Relaxed structures: WMo2Ge6

Films of WMo2Ge6 with (100) faces were cut to different thicknesses. Each has the bulk's composition, and bare surfaces. Indices refer to the conventional cell of the ordered crystal (Fmmm). On the tetragonal axes of the simpler crystal in which Mo and W aren't told apart, (100) is of the type {110}. The in-plane lattice was held at the bulk's, and all atoms relaxed.

WMo2Ge6 (Fmmm), relaxed in r2SCAN (VASP):
{"group": "Fmmm", "cell": {"a": 4.697, "b": 8.187, "c": 14.091}, "sites": [["Ge", "8h", 0, 0.1619, 0.5], ["Ge", "16m", 0, 0.1619, 0.1668], ["Mo", "8i", 0, 0, 0.333], ["W", "4a", 0, 0, 0]]}

WMo2Ge6 (Fmmm), relaxed in PBEsol (Quantum ESPRESSO):
{"group": "Fmmm", "cell": {"a": 4.664, "b": 8.179, "c": 13.997}, "sites": [["Ge", "8h", 0, 0.1624, 0.5], ["Ge", "16m", 0, 0.1624, 0.1669], ["Mo", "8i", 0, 0, 0.333], ["W", "4a", 0, 0, 0]]}

The (100) surface of WMo2Ge6 (Fmmm), 4.7 Å film, relaxed in r2SCAN (VASP):
18
Lattice="8.1483 -0.0211 0 -4.0165 7.0897 0 0 0 15.3336" pbc="T T F"
Ge 0.83 1.419 6.07
Ge 3.302 5.649 6.07
Ge 3.46 1.166 6.406
Ge 4.813 3.482 6.406
Ge -0.682 3.587 6.406
Ge 0.672 5.902 6.406
Mo 6.258 1.084 6.689
Mo -2.126 5.985 6.689
W 2.066 3.534 7.153
W 0 0 8.181
Mo 3.956 2.429 8.645
Mo 0.176 4.639 8.645
Ge 5.401 0.032 8.928
Ge 6.754 2.347 8.928
Ge -2.622 4.721 8.928
Ge -1.269 7.037 8.928
Ge 1.236 2.115 9.263
Ge 2.896 4.954 9.263

The (100) surface of WMo2Ge6 (Fmmm), 4.7 Å film, relaxed in PBEsol (Quantum ESPRESSO):
18
Lattice="8.1056 -0.0009 0 -3.9779 7.0624 0 0 0 15.3336" pbc="T T F"
Ge 0.802 1.372 6.137
Ge 3.326 5.69 6.137
Ge 3.441 1.157 6.38
Ge 4.808 3.495 6.38
Ge -0.681 3.566 6.38
Ge 0.687 5.905 6.38
Mo 6.239 1.09 6.74
Mo -2.112 5.971 6.74
W 2.064 3.531 7.081
W 0 0 8.252
Mo 3.93 2.44 8.594
Mo 0.198 4.622 8.594
Ge 5.361 0.034 8.954
Ge 6.728 2.373 8.954
Ge -2.601 4.688 8.954
Ge -1.233 7.027 8.954
Ge 1.262 2.159 9.197
Ge 2.866 4.902 9.197

The (100) surface of WMo2Ge6 (Fmmm), 7.0 Å film, relaxed in r2SCAN (VASP):
27
Lattice="8.1483 -0.0211 0 -4.0165 7.0897 0 0 0 17.6673" pbc="T T F"
Ge 0.649 1.11 6.391
Ge 3.446 1.254 6.395
Ge 4.73 3.45 6.395
Ge -0.598 3.618 6.395
Ge 0.686 5.814 6.395
Ge 3.483 5.958 6.391
Mo 6.128 1.16 6.679
W 2.066 3.534 6.686
Mo -1.997 5.909 6.679
W 0 0 8.834
Ge 5.427 -0.008 8.834
Mo 4.094 2.348 8.834
Ge 6.802 2.343 8.834
Ge 1.375 2.353 8.834
Ge -2.67 4.725 8.834
Mo 0.037 4.72 8.834
Ge 2.756 4.715 8.834
Ge -1.296 7.077 8.834
Mo 6.128 1.16 10.988
W 2.066 3.534 10.981
Mo -1.997 5.909 10.988
Ge 0.649 1.11 11.277
Ge 3.446 1.254 11.272
Ge 4.73 3.45 11.272
Ge -0.598 3.618 11.272
Ge 0.686 5.814 11.272
Ge 3.483 5.958 11.277

The (100) surface of WMo2Ge6 (Fmmm), 7.0 Å film, relaxed in PBEsol (Quantum ESPRESSO):
27
Lattice="8.1056 -0.0009 0 -3.9779 7.0624 0 0 0 17.6673" pbc="T T F"
Ge 0.656 1.122 6.409
Ge 3.427 1.242 6.418
Ge 4.727 3.466 6.418
Ge -0.599 3.596 6.418
Ge 0.701 5.819 6.418
Ge 3.472 5.939 6.409
Mo 6.102 1.171 6.692
W 2.064 3.531 6.694
Mo -1.974 5.891 6.692
W 0 0 8.834
Ge 5.397 0.004 8.834
Ge 1.373 2.348 8.834
Mo 4.078 2.354 8.834
Ge 6.772 2.357 8.834
Ge -2.645 4.705 8.834
Mo 0.05 4.708 8.834
Ge 2.755 4.713 8.834
Ge -1.27 7.057 8.834
Mo 6.102 1.171 10.975
W 2.064 3.531 10.973
Mo -1.974 5.891 10.975
Ge 3.427 1.242 11.249
Ge 4.727 3.466 11.249
Ge -0.599 3.596 11.249
Ge 0.701 5.819 11.249
Ge 0.656 1.122 11.258
Ge 3.472 5.939 11.258

The (100) surface of WMo2Ge6 (Fmmm), 9.3 Å film, relaxed in r2SCAN (VASP):
36
Lattice="8.1483 -0.0211 0 -4.0165 7.0897 0 0 0 20.0009" pbc="T T F"
Ge 0.651 1.113 6.395
Ge 3.438 1.252 6.403
Ge 4.728 3.458 6.403
Ge -0.596 3.61 6.403
Ge 0.694 5.816 6.403
Ge 3.481 5.955 6.395
Mo 6.119 1.165 6.62
W 2.066 3.534 6.642
Mo -1.988 5.904 6.62
Ge 5.438 0.003 8.801
Ge 6.798 2.328 8.801
Ge 1.385 2.37 8.811
Ge -2.666 4.74 8.801
Ge 2.746 4.699 8.811
Ge -1.307 7.065 8.801
W 0 0 8.855
Mo 4.096 2.347 8.865
Mo 0.036 4.721 8.865
Mo 6.118 1.166 11.135
W 2.066 3.534 11.146
Mo -1.986 5.903 11.135
Ge 0.681 1.164 11.189
Ge 3.417 1.185 11.2
Ge 4.776 3.51 11.2
Ge -0.644 3.558 11.2
Ge 0.715 5.884 11.2
Ge 3.451 5.904 11.189
W 0 0 13.359
Mo 4.095 2.348 13.381
Mo 0.037 4.72 13.381
Ge 5.486 0.055 13.598
Ge 6.776 2.261 13.598
Ge 1.415 2.421 13.606
Ge 2.717 4.648 13.606
Ge -2.644 4.807 13.598
Ge -1.355 7.014 13.598

The (100) surface of WMo2Ge6 (Fmmm), 9.3 Å film, relaxed in PBEsol (Quantum ESPRESSO):
36
Lattice="8.1056 -0.0009 0 -3.9779 7.0624 0 0 0 20.0009" pbc="T T F"
Ge 0.656 1.123 6.415
Ge 3.422 1.242 6.425
Ge 4.725 3.471 6.425
Ge -0.597 3.591 6.425
Ge 0.706 5.82 6.425
Ge 3.471 5.939 6.415
Mo 6.094 1.175 6.645
Mo -1.966 5.886 6.645
W 2.064 3.531 6.656
Ge 5.407 0.014 8.812
Ge 6.769 2.343 8.812
Ge 1.383 2.365 8.819
Ge -2.641 4.719 8.812
Ge 2.745 4.696 8.819
Ge -1.28 7.048 8.812
W 0 0 8.865
Mo 4.081 2.352 8.875
Mo 0.047 4.71 8.875
Mo 6.089 1.178 11.126
W 2.064 3.531 11.136
Mo -1.961 5.884 11.126
Ge 0.681 1.165 11.182
Ge 3.401 1.187 11.189
Ge -0.634 3.546 11.189
Ge 4.762 3.516 11.189
Ge 0.727 5.875 11.189
Ge 3.447 5.896 11.182
W 0 0 13.345
Mo 4.076 2.355 13.356
Mo 0.052 4.707 13.356
Ge 5.445 0.059 13.576
Ge 6.748 2.288 13.576
Ge 1.407 2.408 13.586
Ge 2.72 4.654 13.586
Ge -2.62 4.773 13.576
Ge -1.317 7.002 13.576
